Crystal record: Sr6SiGeO2 (Imm2)

This crystal was built from Ca6SiGeO2 (Imm2; itself made from Ca3GeO by substitution) by replacing Ca by Sr.

Structure relaxed by PBE in the program VASP. Also run on that structure: the hybrid HSE06@PBE (GPAW). Relaxed separately: the machine-learned potential SevenNet-l3i5.

Computing times, on virtual CPUs of a shared server
Method | k-points | One run
PBE (VASP) | 7×7×7 | not given
HSE06@PBE (GPAW) | 4×4×4 | 10 min on 8 CPUs
SevenNet-l3i5 | n/a | under 1 s on 1 CPU
One run is the wall time to compute the 10-atom cell from scratch, at fixed geometry with those k-points, plus any analysis of its bands, orbitals and charges, which differs between methods.

Property | PBE | HSE06@PBE | SevenNet-l3i5
Band gap (eV) | 0.21 | 0.73 | n/a
Formation energy (eV/atom) | −1.372 | n/a | −1.373
Volume per atom (Å³) | 26.21 | n/a | 26.19

The PBE gap is so narrow that the bands may be crossed or inverted.

At 0 K, SevenNet-l3i5 finds it unstable, with imaginary vibration in a supercell of 80 atoms (down to 35i cm⁻¹).

The crystal is orthorhombic (Imm2). Its primitive cell in fractional coordinates:
a, b, c = 7.184, 7.184, 7.184 Å; α, β, γ = 120.18°, 89.97°, 119.85°
O 0.7499 0.5 0.25
O 0.25 0.5 0.75
Si 0.9938 0.9938 0
Sr 0.5352 0.0001 0.0342
Sr 0.9659 0.501 0.9658
Sr 0.5352 0.501 0.5352
Sr 0.9659 0.0001 0.4648
Sr 0.4329 0.4329 0
Sr 0.0656 0.5656 0.5
Ge 0.5055 0.0055 0.5